Relaxed structures: CSi9

In CSi9, one Si atom in 45 (site 1 of 5) was replaced by Mg or P. All runs used one cell of 50 atoms, in which the atoms and the lattice relaxed.

Mg substituting for Si (site 1 of 5) in CSi9 (I-4m2), 1 in 45, relaxed in PBE:
50
Lattice="-3.7562 7.2766 0 7.5058 3.6351 0 1.8748 5.4559 -13.2918" pbc="T T T"
C 1.874 9.094 -13.251
C 5.544 9.052 -13.261
C 5.709 12.77 -13.261
Mg -0.005 12.732 -12.964
Si 7.367 9.115 -12.353
Si 3.886 12.707 -12.353
Si 3.73 8.94 -12.294
Si 0.017 9.247 -12.294
Si 3.775 10.839 -10.874
Si 7.478 10.984 -10.874
Si 3.748 14.549 -10.881
Si 3.745 6.997 -10.784
Si 0.002 11.19 -10.784
Si 1.844 7.245 -9.482
Si 5.646 7.222 -9.472
Si 1.903 10.942 -9.482
Si 5.626 10.911 -9.464
Si -1.898 10.965 -9.472
Si 1.874 9.094 -8.068
Si 1.839 5.468 -7.978
Si 5.635 9.065 -8.045
Si 1.908 12.719 -7.978
Si 5.618 12.757 -8.045
Si -0.001 9.09 -6.677
Si 3.748 9.097 -6.677
Si -0.032 5.427 -6.6
Si 3.752 5.455 -6.628
Si 3.779 12.76 -6.6
Si 3.752 3.61 -5.215
Si -0.031 7.279 -5.221
Si 3.752 7.3 -5.215
Si 3.778 10.908 -5.221
Si -0.001 3.638 -5.116
Si 1.855 7.255 -3.863
Si 1.892 10.932 -3.863
Si 1.916 3.585 -3.766
Si -1.879 7.276 -3.793
Si 5.588 7.325 -3.766
Si 1.874 9.094 -2.477
Si 1.916 5.446 -2.418
Si 5.587 5.465 -2.418
Si 1.865 1.767 -2.296
Si -1.867 5.508 -2.296
Si -0.115 1.799 -0.969
Si 0.112 5.476 -0.969
Si 3.752 5.455 -0.959
Si 0.091 9.039 -0.986
Si 3.656 9.148 -0.986
C 7.098 3.65 -0.115
C 0.405 7.26 -0.115

P substituting for Si (site 1 of 5) in CSi9 (I-4m2), 1 in 45, relaxed in PBE:
50
Lattice="-3.7679 7.3755 0.0179 7.5305 3.6851 -0.034 1.9412 5.5291 -13.1418" pbc="T T T"
C 1.96 9.227 -13.121
C 5.655 9.212 -13.128
C 9.193 9.223 -13.125
Si 4.094 12.894 -12.268
Si 3.8 9.185 -12.173
Si 7.422 9.222 -12.156
Si 0.117 9.262 -12.166
P -0.402 12.912 -12.207
Si 3.69 7.297 -10.791
Si -0.064 11.146 -10.778
Si 3.824 11.077 -10.792
Si 7.54 11.098 -10.756
Si 3.795 14.699 -10.779
Si 5.637 7.289 -9.463
Si 1.888 11.137 -9.457
Si 5.664 11.065 -9.369
Si 1.877 7.386 -9.338
Si -1.886 11.065 -9.325
Si 5.662 9.161 -8.032
Si 1.875 9.282 -8.007
Si 1.89 5.536 -7.923
Si 1.886 12.898 -7.936
Si 5.646 12.908 -7.945
Si -0.007 5.498 -6.558
Si 3.78 5.528 -6.55
Si 0.022 9.233 -6.574
Si 3.779 9.23 -6.636
Si 3.77 12.924 -6.557
Si 0.008 7.373 -5.172
Si 3.789 7.409 -5.175
Si 3.798 11.053 -5.187
Si 0.019 3.685 -5.085
Si 3.777 3.672 -5.142
Si -1.864 7.39 -3.757
Si 1.9 7.364 -3.802
Si 1.925 11.058 -3.795
Si 1.923 3.629 -3.709
Si 5.652 7.436 -3.737
Si 1.931 5.53 -2.382
Si 5.651 5.531 -2.413
Si 1.898 9.206 -2.396
Si 1.911 1.78 -2.268
Si -1.826 5.611 -2.273
Si -0.044 1.871 -0.95
Si 3.798 5.508 -0.986
Si 3.758 9.218 -0.993
Si 0.105 5.616 -0.929
Si 0.084 9.126 -0.924
C 0.644 7.372 -0.269
C 3.938 7.374 -0.031
